WNi7 (I4/mmm)

This crystal was derived from WPd7 (I4/mmm) by replacing Pd by Ni.

We optimised the atoms and lattice with plane-wave r2SCAN in VASP, keeping the symmetry. For comparison we relaxed it with PBEsol (VASP) and the machine-learned potential MACE-MPA-0.

Computing times, on virtual CPUs of a shared Intel Xeon server
Method | k-points | One run
r2SCAN (VASP) | 9×9×9 | 3.3 min on 6 CPUs
PBEsol (VASP) | 9×9×9 | 2.4 min on 2 CPUs
MACE-MPA-0 | n/a | under 1 s on 1 CPU
One run is the wall time to compute the 8-atom cell from scratch, at fixed geometry with those k-points, plus any analysis of its bands, orbitals and charges, which differs between methods.

The properties listed below are for a state with no moment on Ni. The density of states is a broadened average over interpolated bands, and can be 20% or more from the value at the Fermi level itself.

The crystal is tetragonal, I4/mmm (No. 139), with a = 3.563 Å, c = 13.944 Å. Its sites are Ni 2b (0, 0, 1/2), 4e (0, 0, 0.2531), 8g (0, 1/2, 0.1262); W 2a (0, 0, 0).

Method | Formation energy (eV/atom) | Volume per atom (Å³) | Bulk modulus (GPa) | Density of states at E_F (states/eV per atom)
r2SCAN | 0.022 | 11.06 | n/a | 0.97
PBEsol | −0.049 | 10.96 | n/a | 1.01
MACE-MPA-0 | −0.044 | 11.47 | 209 | n/a

It has no band gap in r2SCAN, and the states at the Fermi level are mainly Ni d.

At 0 K, MACE-MPA-0 finds no imaginary vibration in a supercell of 32 atoms. In r2SCAN it is unstable against its elements.